LuLaC2 (R-3m)

This crystal was built from LuLaO2 (R-3m) by replacing O by C.

How was it computed?
The geometry is from r2SCAN (our DFT code, 500 eV cutoff) under symmetry constraints. Values from PBEsol (our DFT code) follow a separate relaxation.

Computing times, on virtual CPUs of a shared AMD EPYC server
Method | k-points | One run
r2SCAN (our DFT code) | 13×13×13 | 54 s on 1 CPU
r2SCAN (VASP) | 13×13×13 | not given
PBEsol (our DFT code) | 13×13×13 | 29 s on 1 CPU
MS0 (VASP) | 13×13×13 | not given
r2SCAN+rVV10 (our DFT code) | 13×13×13 | 30 s on 1 CPU
One run is the wall time to compute the 4-atom cell from scratch, at fixed geometry with those k-points, plus any analysis of its bands, orbitals and charges, which differs between methods.

The formation energy's elemental references include diamond-cubic C. The plasma energy is the unscreened one, from the bands' slopes on the Fermi surface, which was sampled on a fine grid of its own, and not on the k-mesh. It is not the plasmon's energy, which is shifted by transitions between bands. Among metals that have been measured, Drude fits to optical data mostly come within 10% of such values for simple and noble metals. They are up to about 40% lower for transition metals and their compounds, and lower still for strongly correlated ones. The mean over directions is a root mean square. The product ρλ of resistivity and mean free path follows from the Fermi surface alone, which was sampled on a fine grid of its own, and not on the k-mesh. It assumes one mean free path λ for all electrons, and gives neither ρ nor λ by itself. The smaller it is, the less resistivity a thin film's or wire's surfaces add. As a guide to real films it is rough: among metals that have been measured, fits to resistivity against thickness match it for some, and are larger for most, at times tenfold. The mean over directions is a harmonic one.

Where are the atoms?
The crystal is trigonal, R-3m (No. 166, hexagonal axes), with a = 3.670 Å, c = 17.893 Å. Its sites are C 6c (0, 0, 0.2395); La 3a (0, 0, 0); Lu 3b (0, 0, 1/2).

What is known of its stability?
At 0 K, PBEsol finds an imaginary vibration in a supercell of 500 atoms, which may only come from too few k-points. In r2SCAN it is unstable against its elements.

What does the calculation predict?
Method | Formation energy (eV/atom) | Volume per atom (Å³) | Drude plasma energy (mean over directions), in eV | Resistivity times mean free path, ρλ (mean over directions), in 10⁻¹⁶ Ω m²
r2SCAN | 0.042 | 17.39 | 4.84 | 8.09
PBEsol | 0.192 | 16.72 | 4.55 | 8.58

It has no band gap in r2SCAN.